Relaxed structures: TaNbO5

In TaNbO5, every Nb atom was replaced by V or Sb. Each began in the structure of TaNbO5, and the atoms and the lattice relaxed within its symmetry.

TaNbO5 (P2/m), unstable to distortion according to a learned potential, relaxed in PBE (VASP):
{"group": "P2/m", "cell": {"a": 6.852, "b": 3.885, "c": 7.72, "beta": 106.18}, "sites": [["Nb", "2m", 0.2103, 0, 0.428], ["O", "1d", 0.5, 0, 0], ["O", "1g", 0.5, 0, 0.5], ["O", "2m", 0.1289, 0, 0.1576], ["O", "2m", 0.1322, 0, 0.6567], ["O", "2n", 0.2026, 0.5, 0.9246], ["O", "2n", 0.2037, 0.5, 0.4239], ["Ta", "2m", 0.2086, 0, 0.9268]]}

TaVO5 (P2/m), unstable to distortion according to a learned potential, relaxed in PBE (VASP):
{"group": "P2/m", "cell": {"a": 7.081, "b": 3.732, "c": 7.363, "beta": 109.15}, "sites": [["O", "1d", 0.5, 0, 0], ["O", "1g", 0.5, 0, 0.5], ["O", "2m", 0.1115, 0, 0.1799], ["O", "2m", 0.1675, 0, 0.6555], ["O", "2n", 0.2137, 0.5, 0.9786], ["O", "2n", 0.231, 0.5, 0.4393], ["Ta", "2m", 0.2128, 0, 0.9244], ["V", "2m", 0.2369, 0, 0.4367]]}

TaVO5 (P2/m), held on the lattice of TaNbO5, relaxed in PBE (VASP):
{"group": "P2/m", "cell": {"a": 6.854, "b": 3.886, "c": 7.72, "beta": 106.25}, "sites": [["O", "1d", 0.5, 0, 0], ["O", "1g", 0.5, 0, 0.5], ["O", "2m", 0.1268, 0, 0.1623], ["O", "2m", 0.1666, 0, 0.6464], ["O", "2n", 0.1969, 0.5, 0.9113], ["O", "2n", 0.2164, 0.5, 0.423], ["Ta", "2m", 0.2059, 0, 0.9362], ["V", "2m", 0.2302, 0, 0.4457]]}
